Orthorhombic MnFe2 from first principles

The starting structure is that of Fe (Im-3m), with 1/3 of the Fe replaced by Mn in one ordered arrangement.

How was it computed?
VASP relaxed the cell in PBE, with PBE PAW potentials (Mn_pv, Fe), a 500 eV cutoff, Gaussian smearing of 0.1 eV. A copy was also relaxed with the machine-learned potential PET-OMat-S.

Computing times, on virtual CPUs of a shared server
Method | k-points | One run
PBE (VASP) | 16×16×16 | 3 min on 12 CPUs
PET-OMat-S | n/a | under 1 s on 1 CPU
One run is the wall time to compute the 3-atom cell from scratch, at fixed geometry with those k-points, plus any analysis of its bands, orbitals and charges, which differs between methods.

The density of states is a broadened average over interpolated bands, and can be 20% or more from the value at the Fermi level itself. The formation energy's elemental references include antiferromagnetic fcc Mn. The Fermi velocity is from interpolated bands, which at times puts it 10 to 20% too low. The spins were started parallel, and another order may lie lower. The k-mesh alone can make changes of about 3% in the density of states, so its trend here is hardly resolved.

Where are the atoms?
The crystal is orthorhombic (Fmmm). Its primitive cell in POSCAR format:
MnFe2
1.0
0.3155 -1.3621 1.9902
-0.3155 1.3621 1.9902
-5.5642 -2.7242 0
Mn Fe
1 2
Direct
0.5 0.5 0
0.166 0.834 0.668
0.834 0.166 0.332

What is known of its stability?
At 0 K, PET-OMat-S finds no imaginary vibration in a supercell of 48 atoms. In PBE it is unstable against its elements.

What does the calculation predict?
Formation energy (eV/atom): PBE gives 0.060, PET-OMat-S gives 0.051
Spin moment per atom (μB): PBE gives 1.71
Volume per atom (Å³): PBE gives 11.20, PET-OMat-S gives 11.23
Bulk modulus (GPa): PET-OMat-S gives 169
Density of states at E_F (states/eV per atom): PBE gives 1.15
Mean Fermi velocity (10⁵ m/s): PBE gives 3.0

It has no band gap in PBE, and the states at the Fermi level are mainly Mn d and Fe d.